Relaxed structures: ZnGeO2

In ZnGeO2, every Zn atom was replaced by Cu or Pb. Each began in the structure of ZnGeO2, and the atoms and the lattice relaxed within its symmetry.

ZnGeO2 (P4/nmm), unstable to distortion according to a learned potential, relaxed in PBE:
{"group": "P4/nmm", "origin": 2, "cell": {"a": 3.861, "c": 8.256}, "sites": [["Ge", "2c", 0.25, 0.25, 0.1122], ["O", "2a", 0.25, 0.75, 0], ["O", "2b", 0.25, 0.75, 0.5], ["Zn", "2c", 0.25, 0.25, 0.436]]}

CuGeO2 (P4/nmm), unstable to distortion according to a learned potential, relaxed in PBE:
{"group": "P4/nmm", "origin": 2, "cell": {"a": 3.778, "c": 8.202}, "sites": [["Cu", "2c", 0.25, 0.25, 0.4378], ["Ge", "2c", 0.25, 0.25, 0.1187], ["O", "2a", 0.25, 0.75, 0], ["O", "2b", 0.25, 0.75, 0.5]]}
